Relaxed structures: Cu2O

In Cu2O, every Cu atom was replaced by Na, Ag or In. Each began in the structure of Cu2O, and the atoms and the lattice relaxed within its symmetry.

Cu2O (Fd-3m), unstable to distortion according to a learned potential, relaxed in HSE06 (our DFT code):
{"group": "Fd-3m", "origin": 2, "cell": {"a": 8.45}, "sites": [["Cu", "16c", 0, 0, 0], ["O", "8a", 0.125, 0.125, 0.125]]}

Cu2O (Fd-3m), unstable to distortion according to a learned potential, relaxed in PBEsol (our DFT code):
{"group": "Fd-3m", "origin": 2, "cell": {"a": 8.348}, "sites": [["Cu", "16c", 0, 0, 0], ["O", "8a", 0.125, 0.125, 0.125]]}

Cu2O (Fd-3m), unstable to distortion according to a learned potential, relaxed in r2SCAN+rVV10 (our DFT code):
{"group": "Fd-3m", "origin": 2, "cell": {"a": 8.348}, "sites": [["Cu", "16c", 0, 0, 0], ["O", "8a", 0.125, 0.125, 0.125]]}

Cu2O (Fd-3m), unstable to distortion according to a learned potential, relaxed in WC (SIESTA):
{"group": "Fd-3m", "origin": 2, "cell": {"a": 8.339}, "sites": [["Cu", "16c", 0, 0, 0], ["O", "8a", 0.125, 0.125, 0.125]]}

Na2O (Fd-3m), relaxed in HSE06 (our DFT code):
{"group": "Fd-3m", "origin": 2, "cell": {"a": 9.925}, "sites": [["Na", "16c", 0, 0, 0], ["O", "8a", 0.125, 0.125, 0.125]]}

Na2O (Fd-3m), relaxed in PBEsol (our DFT code):
{"group": "Fd-3m", "origin": 2, "cell": {"a": 9.94}, "sites": [["Na", "16c", 0, 0, 0], ["O", "8a", 0.125, 0.125, 0.125]]}

Na2O (Fd-3m), relaxed in r2SCAN (our DFT code):
{"group": "Fd-3m", "origin": 2, "cell": {"a": 9.939}, "sites": [["Na", "16c", 0, 0, 0], ["O", "8a", 0.125, 0.125, 0.125]]}

Na2O (Fd-3m), relaxed in r2SCAN+rVV10 (our DFT code):
{"group": "Fd-3m", "origin": 2, "cell": {"a": 9.922}, "sites": [["Na", "16c", 0, 0, 0], ["O", "8a", 0.125, 0.125, 0.125]]}

Na2O (Fd-3m), relaxed in WC (SIESTA):
{"group": "Fd-3m", "origin": 2, "cell": {"a": 9.915}, "sites": [["Na", "16c", 0, 0, 0], ["O", "8a", 0.125, 0.125, 0.125]]}

Ag2O (Fd-3m), relaxed in HSE06 (our DFT code):
{"group": "Fd-3m", "origin": 2, "cell": {"a": 9.524}, "sites": [["Ag", "16c", 0, 0, 0], ["O", "8a", 0.125, 0.125, 0.125]]}

Ag2O (Fd-3m), relaxed in PBEsol (our DFT code):
{"group": "Fd-3m", "origin": 2, "cell": {"a": 9.376}, "sites": [["Ag", "16c", 0, 0, 0], ["O", "8a", 0.125, 0.125, 0.125]]}

Ag2O (Fd-3m), relaxed in r2SCAN (our DFT code):
{"group": "Fd-3m", "origin": 2, "cell": {"a": 9.463}, "sites": [["Ag", "16c", 0, 0, 0], ["O", "8a", 0.125, 0.125, 0.125]]}

Ag2O (Fd-3m), relaxed in r2SCAN+rVV10 (our DFT code):
{"group": "Fd-3m", "origin": 2, "cell": {"a": 9.42}, "sites": [["Ag", "16c", 0, 0, 0], ["O", "8a", 0.125, 0.125, 0.125]]}

Ag2O (Fd-3m), relaxed in WC (SIESTA):
{"group": "Fd-3m", "origin": 2, "cell": {"a": 9.376}, "sites": [["Ag", "16c", 0, 0, 0], ["O", "8a", 0.125, 0.125, 0.125]]}

In2O (Fd-3m), unstable to distortion according to a learned potential, relaxed in HSE06 (our DFT code):
{"group": "Fd-3m", "origin": 2, "cell": {"a": 11.294}, "sites": [["In", "16c", 0, 0, 0], ["O", "8a", 0.125, 0.125, 0.125]]}

In2O (Fd-3m), unstable to distortion according to a learned potential, relaxed in PBEsol (our DFT code):
{"group": "Fd-3m", "origin": 2, "cell": {"a": 11.258}, "sites": [["In", "16c", 0, 0, 0], ["O", "8a", 0.125, 0.125, 0.125]]}

In2O (Fd-3m), unstable to distortion according to a learned potential, relaxed in r2SCAN (our DFT code):
{"group": "Fd-3m", "origin": 2, "cell": {"a": 11.269}, "sites": [["In", "16c", 0, 0, 0], ["O", "8a", 0.125, 0.125, 0.125]]}

In2O (Fd-3m), unstable to distortion according to a learned potential, relaxed in r2SCAN+rVV10 (our DFT code):
{"group": "Fd-3m", "origin": 2, "cell": {"a": 11.212}, "sites": [["In", "16c", 0, 0, 0], ["O", "8a", 0.125, 0.125, 0.125]]}

In2O (Fd-3m), unstable to distortion according to a learned potential, relaxed in WC (SIESTA):
{"group": "Fd-3m", "origin": 2, "cell": {"a": 11.293}, "sites": [["In", "16c", 0, 0, 0], ["O", "8a", 0.125, 0.125, 0.125]]}
